Relaxed structures: ZrTi2Cr2N5

In ZrTi2Cr2N5, every Zr atom was replaced by Mo or Hf. Each began in the structure of ZrTi2Cr2N5, and the atoms and the lattice relaxed within its symmetry.

MoTi2Cr2N5 (R3m), spin-polarized, unstable to distortion according to a learned potential, relaxed in PBE (VASP):
{"group": "R3m", "cell": {"a": 2.996, "c": 36.253}, "sites": [["Cr", "3a", 0, 0, 0.5988], ["Cr", "3a", 0, 0, 0.804], ["Mo", "3a", 0, 0, 0.3995], ["N", "3a", 0, 0, 0.1034], ["N", "3a", 0, 0, 0.2977], ["N", "3a", 0, 0, 0.5003], ["N", "3a", 0, 0, 0.6967], ["N", "3a", 0, 0, 0.9009], ["Ti", "3a", 0, 0, 0.2009], ["Ti", "3a", 0, 0, 0.9978]]}

HfTi2Cr2N5 (R3m), spin-polarized, relaxed in PBE (VASP):
{"group": "R3m", "cell": {"a": 3.061, "c": 35.89}, "sites": [["Cr", "3a", 0, 0, 0.1956], ["Cr", "3a", 0, 0, 0.4015], ["Hf", "3a", 0, 0, 0.5988], ["N", "3a", 0, 0, 0.0995], ["N", "3a", 0, 0, 0.3025], ["N", "3a", 0, 0, 0.4995], ["N", "3a", 0, 0, 0.7036], ["N", "3a", 0, 0, 0.8958], ["Ti", "3a", 0, 0, 0.0038], ["Ti", "3a", 0, 0, 0.7995]]}

MoTi2Cr2N5 (R3m), held on the lattice of ZrTi2Cr2N5, spin-polarized, relaxed in PBE (VASP):
{"group": "R3m", "cell": {"a": 3.061, "c": 36.134}, "sites": [["Cr", "3a", 0, 0, 0.5983], ["Cr", "3a", 0, 0, 0.8037], ["Mo", "3a", 0, 0, 0.3989], ["N", "3a", 0, 0, 0.1028], ["N", "3a", 0, 0, 0.2981], ["N", "3a", 0, 0, 0.5002], ["N", "3a", 0, 0, 0.6971], ["N", "3a", 0, 0, 0.901], ["Ti", "3a", 0, 0, 0.201], ["Ti", "3a", 0, 0, 0.9989]]}
